Relaxed structures: Li3Sb

Biaxial strain was applied to Li3Sb in the (001) plane. Positive strain is tensile. The atoms and the rest of the lattice relaxed, so that the only stress is the imposed one.

Li3Sb (Fm-3m), +1% biaxial strain in the (001) plane, relaxed in r2SCAN (VASP):
{"group": "I4/mmm", "cell": {"a": 4.665, "c": 6.471}, "sites": [["Li", "2a", 0, 0, 0], ["Li", "4d", 0, 0.5, 0.25], ["Sb", "2b", 0, 0, 0.5]]}

Li3Sb (Fm-3m), +1% biaxial strain in the (001) plane, relaxed in PBEsol (Quantum ESPRESSO):
{"group": "I4/mmm", "cell": {"a": 4.633, "c": 6.418}, "sites": [["Li", "2a", 0, 0, 0], ["Li", "4d", 0, 0.5, 0.25], ["Sb", "2b", 0, 0, 0.5]]}

Li3Sb (Fm-3m), +2% biaxial strain in the (001) plane, relaxed in r2SCAN (VASP):
{"group": "I4/mmm", "cell": {"a": 4.711, "c": 6.407}, "sites": [["Li", "2a", 0, 0, 0], ["Li", "4d", 0, 0.5, 0.25], ["Sb", "2b", 0, 0, 0.5]]}

Li3Sb (Fm-3m), +2% biaxial strain in the (001) plane, relaxed in PBEsol (Quantum ESPRESSO):
{"group": "I4/mmm", "cell": {"a": 4.679, "c": 6.353}, "sites": [["Li", "2a", 0, 0, 0], ["Li", "4d", 0, 0.5, 0.25], ["Sb", "2b", 0, 0, 0.5]]}

Li3Sb (Fm-3m), +3% biaxial strain in the (001) plane, relaxed in r2SCAN (VASP):
{"group": "I4/mmm", "cell": {"a": 4.757, "c": 6.351}, "sites": [["Li", "2a", 0, 0, 0], ["Li", "4d", 0, 0.5, 0.25], ["Sb", "2b", 0, 0, 0.5]]}

Li3Sb (Fm-3m), +3% biaxial strain in the (001) plane, relaxed in PBEsol (Quantum ESPRESSO):
{"group": "I4/mmm", "cell": {"a": 4.725, "c": 6.291}, "sites": [["Li", "2a", 0, 0, 0], ["Li", "4d", 0, 0.5, 0.25], ["Sb", "2b", 0, 0, 0.5]]}

Li3Sb (Fm-3m), +3% biaxial strain in the (001) plane, other dimensions held, relaxed in r2SCAN (VASP):
{"group": "I4/mmm", "cell": {"a": 4.757, "c": 6.532}, "sites": [["Li", "2a", 0, 0, 0], ["Li", "4d", 0, 0.5, 0.25], ["Sb", "2b", 0, 0, 0.5]]}

Li3Sb (Fm-3m), +3% biaxial strain in the (001) plane, other dimensions held, relaxed in PBEsol (Quantum ESPRESSO):
{"group": "I4/mmm", "cell": {"a": 4.725, "c": 6.487}, "sites": [["Li", "2a", 0, 0, 0], ["Li", "4d", 0, 0.5, 0.25], ["Sb", "2b", 0, 0, 0.5]]}
